Crystal record: SnGe5S3Te3 (Cm)

The starting structure is that of GeTe (Fm-3m), with 1/2 of the Te replaced by S and 1/6 of the Ge replaced by Sn in one ordered arrangement.

Structure relaxed by PBEsol in the program VASP. Also run on that structure: the hybrid HSE06 (VASP) and r2SCAN (VASP). Relaxed separately: the machine-learned potential PET-OMat-S.

Computing times, on virtual CPUs of a shared Intel Xeon server
Method | k-points | One run
PBEsol (VASP) | 8×5×8 | 3.4 min on 12 CPUs
r2SCAN (VASP) | 8×5×8 | 6.1 min on 12 CPUs
HSE06 (VASP) | 5×3×5 | 57 min on 16 CPUs
PET-OMat-S | n/a | under 1 s on 1 CPU
One run is the wall time to compute the 12-atom cell from scratch, at fixed geometry with those k-points, plus any analysis of its bands, orbitals and charges, which differs between methods.

Spin-orbit coupling is left out of the properties listed below, though the crystal holds Te. The formation energy's elemental references include the S8 molecule.

data_SnGe5S3Te3
_symmetry_space_group_name_H-M 'Cm'
_symmetry_Int_Tables_number 8
_cell_length_a 22.016
_cell_length_b 4.017
_cell_length_c 6.727
_cell_angle_alpha 90
_cell_angle_beta 104.33
_cell_angle_gamma 90
loop_
_atom_site_label
_atom_site_fract_x
_atom_site_fract_y
_atom_site_fract_z
S1 0.8991 0 0.5635
S2 0.5822 0 0.9072
S3 0.7246 0 0.707
Ge1 0.0179 0 0.9904
Ge2 0.6733 0 0.3461
Ge3 0.5066 0 0.5538
Ge4 0.8507 0 0.2066
Ge5 0.1667 0 0.8173
Sn1 0.3322 0 0.678
Te1 0.2461 0 0.2243
Te2 0.4268 0 0.0965
Te3 0.0738 0 0.4093

Sn has 4 S at 2.71 to 3.15 and 2 Te at 3.06 to 3.17 Å.

Property | Method and value
Band gap (eV) | PBEsol gives 0.05, HSE06 gives 0.34, r2SCAN gives 0.20
Formation energy (eV/atom) | PBEsol gives −0.177, PET-OMat-S gives −0.171
Volume per atom (Å³) | PBEsol gives 24.02, PET-OMat-S gives 26.35
Bulk modulus (GPa) | PET-OMat-S gives 28

At 0 K, PET-OMat-S finds no imaginary vibration in a supercell of 48 atoms.